Relaxed structures: InGaSb2

In InGaSb2, a fraction x of the Ga atoms was replaced by Al. Every composition used one cell of 12 atoms with 3 of these sites, and the atoms and the lattice relaxed.

InGaSb2 (C2), relaxed in PBEsol (VASP):
{"group": "C2", "cell": {"a": 6.313, "b": 6.286, "c": 6.356, "beta": 90.09}, "sites": [["Ga", "2b", 0, 0.5003, 0.5], ["In", "2a", 0, 0.0001, 0], ["Sb", "4c", 0.2499, 0.2498, 0.7329]]}

InAlSb2 (C2), relaxed in PBEsol (VASP):
{"group": "C2", "cell": {"a": 6.342, "b": 6.329, "c": 6.345, "beta": 90.06}, "sites": [["Al", "2b", 0, 0.5004, 0.5], ["In", "2a", 0, 0.9997, 0], ["Sb", "4c", 0.2497, 0.2499, 0.7339]]}
